Relaxed structures: NiMoO4

In NiMoO4, one Ni atom in 4 was replaced by Nb, Re or Ir. All runs used one cell of 24 atoms, in which the atoms and the lattice relaxed.

Nb substituting for Ni in NiMoO4 (P2/c), 1 in 4, spin-polarized, not the ground state, relaxed in r2SCAN (doubtful):
24
Lattice="-4.6346 0 -4.9972 4.6308 0 -4.8737 -4.6327 -5.6586 -0.0617" pbc="T T T"
Mo -2.32 -3.749 -8.668
Ni 0.004 -0.892 -8.683
O -3.584 -5.015 -7.87
O -3.345 -2.213 -7.749
O -1.309 -3.448 -7.088
O -1.079 -0.643 -6.961
Nb -4.635 -4.678 -6.231
Mo -2.287 -1.799 -6.199
O -3.518 -0.702 -5.474
O 1.074 -0.643 -5.378
O -3.424 -3.494 -5.335
O 1.304 -3.448 -5.251
O -5.925 -2.213 -4.713
O -5.686 -5.015 -4.592
O -1.331 -2.233 -4.644
O -1.109 -4.982 -4.483
Mo -2.318 -3.861 -3.732
Ni -0.009 -0.892 -3.656
O -3.526 -4.982 -2.982
O -3.305 -2.233 -2.821
O -1.212 -3.494 -2.13
O -1.117 -0.702 -1.991
Ni -4.633 -4.776 -1.296
Mo -2.348 -1.799 -1.266

Nb substituting for Ni in NiMoO4 (P2/c), 1 in 4, spin-polarized, not the ground state, relaxed in PBEsol:
24
Lattice="-4.5684 0 -4.9813 4.5737 0 -4.8665 -4.571 -5.6104 -0.0574" pbc="T T T"
Ni 0.025 -0.852 -8.659
Mo -2.281 -3.62 -8.645
O -3.492 -4.904 -7.861
O -3.321 -2.152 -7.794
O -1.266 -3.459 -7.026
O -1.069 -0.679 -6.947
Nb -4.568 -4.772 -6.212
Mo -2.27 -1.862 -6.161
O -3.381 -3.485 -5.351
O -3.481 -0.735 -5.445
O 1.075 -0.679 -5.363
O 1.272 -3.459 -5.284
O -5.644 -4.904 -4.563
O -5.814 -2.152 -4.63
O -1.275 -2.16 -4.577
O -1.095 -4.9 -4.491
Mo -2.284 -3.782 -3.722
Ni -0.018 -0.852 -3.65
O -3.472 -4.9 -2.953
O -3.292 -2.16 -2.867
O -1.186 -3.485 -2.093
O -1.086 -0.735 -1.999
Ni -4.57 -4.776 -1.288
Mo -2.297 -1.862 -1.283

Re substituting for Ni in NiMoO4 (P2/c), 1 in 4, spin-polarized, not the ground state, relaxed in r2SCAN:
24
Lattice="-4.5324 0 -4.9593 4.623 0 -4.9237 -4.5777 -5.6548 -0.0178" pbc="T T T"
Mo -2.21 -3.768 -8.657
Ni 0.096 -0.888 -8.677
O -3.444 -4.954 -7.85
O -3.247 -2.203 -7.761
O -1.209 -3.443 -7.087
O -1.035 -0.66 -6.956
Re -4.521 -4.839 -6.195
Mo -2.266 -1.826 -6.18
O -3.433 -0.683 -5.431
O 1.148 -0.66 -5.397
O -3.314 -3.485 -5.338
O 1.323 -3.443 -5.267
O -5.795 -2.203 -4.628
O -1.268 -2.22 -4.622
O -5.598 -4.954 -4.539
O -1.056 -4.961 -4.468
Mo -2.255 -3.847 -3.715
Ni 0.018 -0.888 -3.677
O -3.454 -4.961 -2.962
O -3.242 -2.22 -2.809
O -1.196 -3.485 -2.092
O -1.077 -0.683 -1.999
Ni -4.566 -4.76 -1.253
Mo -2.243 -1.826 -1.25

Re substituting for Ni in NiMoO4 (P2/c), 1 in 4, spin-polarized, not the ground state, relaxed in PBEsol (doubtful):
24
Lattice="-4.4722 0 -4.9643 4.546 0 -4.9145 -4.5091 -5.5888 -0.0249" pbc="T T T"
Mo -2.19 -3.659 -8.656
Ni 0.084 -0.848 -8.692
O -3.408 -4.861 -7.814
O -3.221 -2.145 -7.796
O -1.176 -3.438 -7.051
O -1.009 -0.66 -6.976
Re -4.463 -4.832 -6.199
Mo -2.233 -1.869 -6.168
O -3.294 -3.479 -5.391
O -3.386 -0.69 -5.428
O 1.101 -0.66 -5.373
O 1.269 -3.438 -5.298
O -5.518 -4.861 -4.584
O -1.22 -2.153 -4.574
O -5.705 -2.145 -4.603
O -1.039 -4.889 -4.484
Mo -2.227 -3.761 -3.717
Ni 0.009 -0.848 -3.657
O -3.415 -4.889 -2.95
O -3.234 -2.153 -2.86
O -1.16 -3.479 -2.043
O -1.067 -0.69 -2.006
Ni -4.5 -4.749 -1.26
Mo -2.22 -1.869 -1.266

Ir substituting for Ni in NiMoO4 (P2/c), 1 in 4, spin-polarized, not the ground state, relaxed in r2SCAN:
24
Lattice="-4.4986 0 -4.9277 4.607 0 -4.9089 -4.5528 -5.6607 -0.0094" pbc="T T T"
Mo -2.182 -3.819 -8.612
Ni 0.108 -0.903 -8.644
O -3.394 -4.972 -7.836
O -3.207 -2.222 -7.724
O -1.186 -3.446 -7.039
O -1.009 -0.668 -6.951
Ir -4.485 -4.841 -6.157
Mo -2.22 -1.813 -6.153
O -3.399 -0.68 -5.404
O -3.267 -3.452 -5.283
O 1.321 -3.446 -5.257
O 1.144 -0.668 -5.345
O -5.763 -2.222 -4.591
O -1.236 -2.211 -4.588
O -5.576 -4.972 -4.479
O -1.05 -4.959 -4.457
Mo -2.236 -3.857 -3.693
Ni 0.028 -0.903 -3.652
O -3.422 -4.959 -2.93
O -3.236 -2.211 -2.799
O -1.205 -3.452 -2.103
O -1.072 -0.68 -1.982
Ni -4.539 -4.762 -1.239
Mo -2.252 -1.813 -1.234

Ir substituting for Ni in NiMoO4 (P2/c), 1 in 4, spin-polarized, not the ground state, relaxed in PBEsol:
24
Lattice="-4.4495 0 -4.9404 4.5355 0 -4.9022 -4.4925 -5.6135 -0.0191" pbc="T T T"
Ni 0.093 -0.869 -8.658
Mo -2.171 -3.753 -8.622
O -3.368 -4.918 -7.83
O -3.201 -2.186 -7.757
O -1.169 -3.439 -7.031
O -0.995 -0.671 -6.973
Ir -4.439 -4.815 -6.171
Mo -2.202 -1.83 -6.167
O -3.371 -0.677 -5.409
O -3.248 -3.436 -5.319
O 1.277 -3.439 -5.273
O 1.103 -0.671 -5.33
O -5.677 -2.186 -4.585
O -1.223 -2.177 -4.578
O -5.509 -4.918 -4.511
O -1.025 -4.92 -4.464
Mo -2.214 -3.796 -3.701
Ni 0.014 -0.869 -3.646
O -3.403 -4.92 -2.937
O -3.205 -2.177 -2.823
O -1.18 -3.436 -2.082
O -1.057 -0.677 -1.992
Ni -4.482 -4.752 -1.249
Mo -2.226 -1.83 -1.234
